Orthorhombic Fe3CoB4 from first principles

Fe3CoB4 was derived from Fe3NiB4 (Imm2; itself made from FeB by substitution) by replacing Ni by Co, then rearranging the Fe and Co atoms into a pattern of space group C2221.

Structure relaxed by PBEsol in the program VASP. Also run on that structure: r2SCAN+rVV10 (VASP). Relaxed separately: the machine-learned potential PET-OMat-S.

Computing times, on virtual CPUs of a shared server
Method | k-points | One run
PBEsol (VASP) | 7×7×7 | 3.6 min on 8 CPUs
r2SCAN+rVV10 (VASP) | 7×7×7 | 10 min on 16 CPUs
PET-OMat-S | n/a | under 1 s on 1 CPU
One run is the wall time to compute the 16-atom cell from scratch, at fixed geometry with those k-points, plus any analysis of its bands, orbitals and charges, which differs between methods.

Bulk Fe3CoB4 (C2221 order) was computed with parallel spins. At its relaxed geometry under PBEsol, one antiparallel start ends about 55 meV per magnetic atom higher, and no other order was tried.

The crystal is orthorhombic (C2221). Its primitive cell in extended XYZ format, in Å:
16
Lattice="2.9082 2.9082 0 2.9034 -2.9034 0 -1.4541 -1.4541 -7.3485" pbc="T T T"
B 4.35 -1.449 -2.308
B 1.459 -1.452 -2.308
B 1.453 0.001 -6.033
B 1.45 -2.905 -6.037
B 1.453 0.001 -1.248
B 4.359 0.004 -1.251
B 2.905 0.01 -4.977
B 0.001 -0.008 -4.977
Fe 2.904 0.017 -2.845
Fe 0.001 -0.015 -2.845
Fe 2.907 1.455 -0.767
Fe 4.343 -1.448 -4.439
Fe 1.467 -1.453 -4.439
Fe 2.905 -1.45 -6.518
Co 2.905 -1.45 -0.777
Co -0.001 -1.453 -6.508

At 0 K, PET-OMat-S finds no imaginary vibration in a supercell of 64 atoms. In PBEsol another ordering, of space group Imm2, lies 10 meV/atom lower.

Formation energy (eV/atom): PBEsol gives −0.437, PET-OMat-S gives −0.361
Spin moment per atom (μB): PBEsol gives 0.52, r2SCAN+rVV10 gives 0.60
Volume per atom (Å³): PBEsol gives 7.76, PET-OMat-S gives 7.94
Bulk modulus (GPa): PET-OMat-S gives 255

It has no band gap in PBEsol, and the states at the Fermi level are mainly Fe d.